Crystal record: Sc5Al2Sb7 (C2/m)

Sc5Al2Sb7 was modelled from Sc5Al2N7 (C2/m; itself made from ScN by substitution) by replacing N by Sb.

How was it computed?
VASP relaxed the cell in r2SCAN, with PBE PAW potentials (Al, Sc_sv, Sb), a 520 eV cutoff, Gaussian smearing of 0.1 eV. That geometry also served for MS2 (VASP). A copy was also relaxed with PBEsol (VASP) and the machine-learned potential SevenNet-l3i5.

Computing times, on virtual CPUs of a shared server
Method | k-points | One run
r2SCAN (VASP) | 7×7×4 | 4.5 min on 16 CPUs
PBEsol (VASP) | 7×7×4 | 2.9 min on 8 CPUs
MS2 (VASP) | 7×7×4 | 16 min on 6 CPUs
SevenNet-l3i5 | n/a | under 1 s on 1 CPU
One run is the wall time to compute the 14-atom cell from scratch, at fixed geometry with those k-points, plus any analysis of its bands, orbitals and charges, which differs between methods.

The density of states is a broadened average over interpolated bands, and can be 20% or more from the value at the Fermi level itself.

Where are the atoms?
The crystal is monoclinic (C2/m). Its primitive cell in fractional coordinates:
a, b, c = 7.205, 7.205, 9.289 Å; α, β, γ = 97.42°, 97.42°, 47.79°
Sb 0.6467 0.6467 0.4213
Sb 0.784 0.784 0.8593
Sb 0.9232 0.9232 0.2816
Sb 0.0768 0.0768 0.7184
Sb 0.216 0.216 0.1407
Sb 0.3533 0.3533 0.5787
Sb 0.5 0.5 0
Al 0.2867 0.2867 0.8648
Al 0.7133 0.7133 0.1352
Sc 0 0 0
Sc 0.1396 0.1396 0.4282
Sc 0.4302 0.4302 0.2905
Sc 0.5698 0.5698 0.7095
Sc 0.8604 0.8604 0.5718

What does the calculation predict?
Formation energy (eV/atom): r2SCAN gives −0.713, PBEsol gives −0.608, SevenNet-l3i5 gives −0.619
Volume per atom (Å³): r2SCAN gives 25.26, PBEsol gives 24.37, SevenNet-l3i5 gives 25.32
Bulk modulus (GPa): SevenNet-l3i5 gives 54
Density of states within 0.4 eV of E_F (states/eV per atom): r2SCAN gives 0.27, PBEsol gives 0.37, MS2 gives 0.33

It has no band gap in r2SCAN, and the states at the Fermi level are mainly Sc d and Sb p.

What is known of its stability?
At 0 K, SevenNet-l3i5 finds a vibration that is very soft or unstable.